Relaxed structures: GeBiSb3S7

In GeBiSb3S7, every Bi atom was replaced by Sc or In. Each began in the structure of GeBiSb3S7, and the atoms and the lattice relaxed within its symmetry.

GeInSb3S7 (P3m1), held on the lattice of GeBiSb3S7, relaxed in rVV10:
{"group": "P3m1", "cell": {"a": 3.983, "c": 21.669}, "sites": [["Ge", "1a", 0, 0, 0.4987], ["In", "1b", "1/3", "2/3", 0.0863], ["S", "1a", 0, 0, 0.0052], ["S", "1a", 0, 0, 0.2742], ["S", "1a", 0, 0, 0.7237], ["S", "1b", "1/3", "2/3", 0.5715], ["S", "1b", "1/3", "2/3", 0.8542], ["S", "1c", "2/3", "1/3", 0.1419], ["S", "1c", "2/3", "1/3", 0.427], ["Sb", "1b", "1/3", "2/3", 0.34], ["Sb", "1c", "2/3", "1/3", 0.6575], ["Sb", "1c", "2/3", "1/3", 0.9198]]}
